Relaxed structures: Hf4ZrSSe9

One point defect at a time was put into Hf4ZrSSe9: Se vacancy (site 3 of 9); Zr-on-Hf antisite (site 2 of 4); H interstitial. The perfect cell has 45 atoms. Its lattice was held, and the atoms relaxed.

A neutral Se vacancy (site 3 of 9) in Hf4ZrSSe9 (P3m1), 45-atom cell, relaxed in r2SCAN+D3(BJ):
{"group": "P31m", "cell": {"a": 6.491, "c": 30.83}, "sites": [["Hf", "3c", 0, 0.6143, 0.5958], ["Hf", "3c", 0, 0.6663, 0.3975], ["Hf", "3c", 0, 0.6666, 0.8005], ["Hf", "3c", 0, 0.6667, 0.0019], ["S", "1a", 0, 0, 0.2489], ["S", "2b", "1/3", "2/3", 0.2489], ["Se", "1a", 0, 0, 0.0524], ["Se", "1a", 0, 0, 0.448], ["Se", "1a", 0, 0, 0.8509], ["Se", "2b", "1/3", "2/3", 0.0524], ["Se", "2b", "1/3", "2/3", 0.4485], ["Se", "2b", "1/3", "2/3", 0.6511], ["Se", "2b", "1/3", "2/3", 0.8509], ["Se", "3c", 0, 0.3008, 0.5488], ["Se", "3c", 0, 0.3329, 0.7497], ["Se", "3c", 0, 0.3333, 0.3472], ["Se", "3c", 0, 0.3333, 0.9512], ["Se", "3c", 0, 0.3333, 0.1519], ["Zr", "3c", 0, 0.6667, 0.2041]]}

A neutral Se vacancy (site 3 of 9) in Hf4ZrSSe9 (P3m1), 45-atom cell, relaxed in rVV10:
{"group": "P31m", "cell": {"a": 6.563, "c": 30.797}, "sites": [["Hf", "3c", 0, 0.6145, 0.5961], ["Hf", "3c", 0, 0.6661, 0.3974], ["Hf", "3c", 0, 0.6665, 0.8005], ["Hf", "3c", 0, 0.6667, 0.0019], ["S", "1a", 0, 0, 0.2495], ["S", "2b", "1/3", "2/3", 0.2495], ["Se", "1a", 0, 0, 0.0535], ["Se", "1a", 0, 0, 0.4489], ["Se", "1a", 0, 0, 0.8519], ["Se", "2b", "1/3", "2/3", 0.0535], ["Se", "2b", "1/3", "2/3", 0.4495], ["Se", "2b", "1/3", "2/3", 0.6524], ["Se", "2b", "1/3", "2/3", 0.8519], ["Se", "3c", 0, 0.3015, 0.5478], ["Se", "3c", 0, 0.3327, 0.7486], ["Se", "3c", 0, 0.3332, 0.346], ["Se", "3c", 0, 0.3333, 0.9502], ["Se", "3c", 0, 0.3333, 0.1511], ["Zr", "3c", 0, 0.6667, 0.2044]]}

A neutral Zr-on-Hf antisite (site 2 of 4) in Hf4ZrSSe9 (P3m1), 45-atom cell, relaxed in r2SCAN+D3(BJ):
{"group": "P31m", "cell": {"a": 6.491, "c": 30.83}, "sites": [["Hf", "1a", 0, 0, 0.0017], ["Hf", "1a", 0, 0, 0.3975], ["Hf", "1a", 0, 0, 0.5989], ["Hf", "2b", "1/3", "2/3", 0.0017], ["Hf", "2b", "1/3", "2/3", 0.3975], ["Hf", "2b", "1/3", "2/3", 0.5989], ["Hf", "2b", "1/3", "2/3", 0.8004], ["S", "3c", 0, 0.3333, 0.2486], ["Se", "3c", 0, 0.3333, 0.6495], ["Se", "3c", 0, "1/3", 0.4481], ["Se", "3c", 0, 0.3334, 0.0523], ["Se", "3c", 0, 0.336, 0.8512], ["Se", "3c", 0, 0.664, 0.7495], ["Se", "3c", 0, 0.6666, 0.5484], ["Se", "3c", 0, "2/3", 0.347], ["Se", "3c", 0, 0.6667, 0.1518], ["Se", "3c", 0, 0.6667, 0.9512], ["Zr", "1a", 0, 0, 0.2039], ["Zr", "1a", 0, 0, 0.8004], ["Zr", "2b", "1/3", "2/3", 0.2039]]}

A neutral Zr-on-Hf antisite (site 2 of 4) in Hf4ZrSSe9 (P3m1), 45-atom cell, relaxed in rVV10:
{"group": "P31m", "cell": {"a": 6.563, "c": 30.797}, "sites": [["Hf", "1a", 0, 0, 0.0018], ["Hf", "1a", 0, 0, 0.3975], ["Hf", "1a", 0, 0, 0.5988], ["Hf", "2b", "1/3", "2/3", 0.0018], ["Hf", "2b", "1/3", "2/3", 0.3975], ["Hf", "2b", "1/3", "2/3", 0.5988], ["Hf", "2b", "1/3", "2/3", 0.8004], ["S", "3c", 0, 0.3333, 0.2492], ["Se", "3c", 0, 0.3333, 0.6505], ["Se", "3c", 0, "1/3", 0.4492], ["Se", "3c", 0, 0.3333, 0.0535], ["Se", "3c", 0, 0.3356, 0.8522], ["Se", "3c", 0, 0.6644, 0.7485], ["Se", "3c", 0, 0.6667, 0.5472], ["Se", "3c", 0, "2/3", 0.3459], ["Se", "3c", 0, 0.6667, 0.1509], ["Se", "3c", 0, 0.6667, 0.9502], ["Zr", "1a", 0, 0, 0.2042], ["Zr", "1a", 0, 0, 0.8004], ["Zr", "2b", "1/3", "2/3", 0.2042]]}

A neutral H interstitial in Hf4ZrSSe9 (P3m1), 45-atom cell, spin-polarized, relaxed in r2SCAN+D3(BJ):
{"group": "P31m", "cell": {"a": 6.491, "c": 30.83}, "sites": [["H", "1a", 0, 0, 0.7057], ["Hf", "3c", 0, 0.3332, 0.5976], ["Hf", "3c", 0, 0.3333, 0.3969], ["Hf", "3c", 0, 0.3333, 0.0022], ["Hf", "3c", 0, 0.3518, 0.8023], ["S", "3c", 0, "2/3", 0.2486], ["Se", "1a", 0, 0, 0.1517], ["Se", "1a", 0, 0, 0.3464], ["Se", "1a", 0, 0, 0.5473], ["Se", "1a", 0, 0, 0.7535], ["Se", "1a", 0, 0, 0.9516], ["Se", "2b", "1/3", "2/3", 0.1517], ["Se", "2b", "1/3", "2/3", 0.3464], ["Se", "2b", "1/3", "2/3", 0.5473], ["Se", "2b", "1/3", "2/3", 0.75], ["Se", "2b", "1/3", "2/3", 0.9514], ["Se", "3c", 0, 0.6662, 0.6487], ["Se", "3c", 0, 0.6666, 0.0526], ["Se", "3c", 0, 0.6667, 0.4475], ["Se", "3c", 0, 0.6752, 0.852], ["Zr", "3c", 0, 0.3333, 0.2039]]}

A neutral H interstitial in Hf4ZrSSe9 (P3m1), 45-atom cell, spin-polarized, relaxed in rVV10:
{"group": "P31m", "cell": {"a": 6.563, "c": 30.797}, "sites": [["H", "1a", 0, 0, 0.7047], ["Hf", "3c", 0, 0.3332, 0.5974], ["Hf", "3c", 0, 0.3333, 0.3967], ["Hf", "3c", 0, 0.3334, 0.0024], ["Hf", "3c", 0, 0.3541, 0.8026], ["S", "3c", 0, 0.6667, 0.2492], ["Se", "1a", 0, 0, 0.1508], ["Se", "1a", 0, 0, 0.3452], ["Se", "1a", 0, 0, 0.546], ["Se", "1a", 0, 0, 0.7534], ["Se", "1a", 0, 0, 0.9508], ["Se", "2b", "1/3", "2/3", 0.1508], ["Se", "2b", "1/3", "2/3", 0.3452], ["Se", "2b", "1/3", "2/3", 0.546], ["Se", "2b", "1/3", "2/3", 0.749], ["Se", "2b", "1/3", "2/3", 0.9505], ["Se", "3c", 0, 0.6659, 0.6495], ["Se", "3c", 0, 0.6666, 0.0539], ["Se", "3c", 0, 0.6667, 0.4484], ["Se", "3c", 0, 0.6765, 0.8533], ["Zr", "3c", 0, 0.3333, 0.2042]]}
